TiPtSe2Te2 (Pm)

This crystal was built from VPtSe2Te2 (Pm; itself made from PtSe2 by substitution) by replacing V by Ti.

How was it computed?
We optimised the atoms and lattice with plane-wave PBE+D3(BJ) in VASP, keeping the symmetry. We then ran r2SCAN+D3(BJ) (our DFT code) on the result.

Computing times, on virtual CPUs of a shared Intel Xeon (Granite Rapids) server
Method | k-points | One run
PBE+D3(BJ) (VASP) | 7×11×7 | not given
r2SCAN+D3(BJ) (our DFT code) | 7×11×7 | 4.4 min on 1 CPU
HSE06 (our DFT code) | 4×6×4 | 5.1 min on 2 CPUs
One run is the wall time to compute the 6-atom cell from scratch, at fixed geometry with those k-points, plus any analysis of its bands, orbitals and charges, which differs between methods.

The density of states is a broadened average over interpolated bands, and can be 20% or more from the value at the Fermi level itself. The orbitals' densities at the program's own Fermi level add up to more than the PBE+D3(BJ) density of states. Two such values in three are over 10% too low, and some by half.

Where are the atoms?
The crystal is monoclinic (Pm). Its primitive cell in fractional coordinates:
a, b, c = 5.948, 3.731, 6.148 Å; α, β, γ = 90°, 90.6°, 90°
Ti 0.0279 0.5 0.5519
Se 0.2142 0.5 0.1637
Se 0.2965 0 0.6446
Te 0.7518 0 0.3336
Te 0.7051 0.5 0.8399
Pt 0.0045 0 0.9664

What does the calculation predict?
Formation energy (eV/atom): PBE+D3(BJ) gives −0.589
Volume per atom (Å³): PBE+D3(BJ) gives 22.74
Density of states at E_F (states/eV per atom): PBE+D3(BJ) gives 0.21, r2SCAN+D3(BJ) gives 0.14

It has no band gap in PBE+D3(BJ), and the states at the Fermi level are mainly Ti d, Te p and Pt d.